Relaxed structures: CsTe2O6

In CsTe2O6, every Cs atom was replaced by Na, K or Rb. Each began in the structure of CsTe2O6, and the atoms and the lattice relaxed within its symmetry.

CsTe2O6 (Fd-3m), relaxed in PBE (our DFT code):
{"group": "Fd-3m", "origin": 2, "cell": {"a": 10.575}, "sites": [["Cs", "8b", 0.125, 0.125, 0.625], ["O", "48f", 0.0685, 0.375, 0.375], ["Te", "16c", 0, 0, 0]]}

NaTe2O6 (Fd-3m), unstable to distortion according to a learned potential, relaxed in r2SCAN (our DFT code):
{"group": "Fd-3m", "origin": 2, "cell": {"a": 10.359}, "sites": [["Na", "8b", 0.125, 0.125, 0.625], ["O", "48f", 0.0698, 0.375, 0.375], ["Te", "16c", 0, 0, 0]]}

KTe2O6 (Fd-3m), relaxed in PBEsol (VASP):
{"group": "Fd-3m", "origin": 2, "cell": {"a": 10.4}, "sites": [["K", "8b", 0.125, 0.125, 0.625], ["O", "48f", 0.0708, 0.375, 0.375], ["Te", "16c", 0, 0, 0]]}

KTe2O6 (Fd-3m), relaxed in r2SCAN (our DFT code):
{"group": "Fd-3m", "origin": 2, "cell": {"a": 10.383}, "sites": [["K", "8a", 0.125, 0.125, 0.125], ["O", "48f", 0.0689, 0.375, 0.875], ["Te", "16d", 0, 0, 0.5]]}

RbTe2O6 (Fd-3m), relaxed in PBE (our DFT code):
{"group": "Fd-3m", "origin": 2, "cell": {"a": 10.53}, "sites": [["O", "48f", 0.0699, 0.375, 0.875], ["Rb", "8a", 0.125, 0.125, 0.125], ["Te", "16d", 0, 0, 0.5]]}

RbTe2O6 (Fd-3m), relaxed in r2SCAN (our DFT code):
{"group": "Fd-3m", "origin": 2, "cell": {"a": 10.403}, "sites": [["O", "48f", 0.0682, 0.375, 0.375], ["Rb", "8b", 0.125, 0.125, 0.625], ["Te", "16c", 0, 0, 0]]}

RbTe2O6 (Fd-3m), held on the lattice of CsTe2O6, relaxed in PBE (our DFT code):
{"group": "Fd-3m", "origin": 2, "cell": {"a": 10.575}, "sites": [["O", "48f", 0.0693, 0.375, 0.375], ["Rb", "8b", 0.125, 0.125, 0.625], ["Te", "16c", 0, 0, 0]]}

RbTe2O6 (Fd-3m), held on the lattice of CsTe2O6, relaxed in r2SCAN (our DFT code):
{"group": "Fd-3m", "origin": 2, "cell": {"a": 10.445}, "sites": [["O", "48f", 0.0676, 0.375, 0.375], ["Rb", "8b", 0.125, 0.125, 0.625], ["Te", "16c", 0, 0, 0]]}
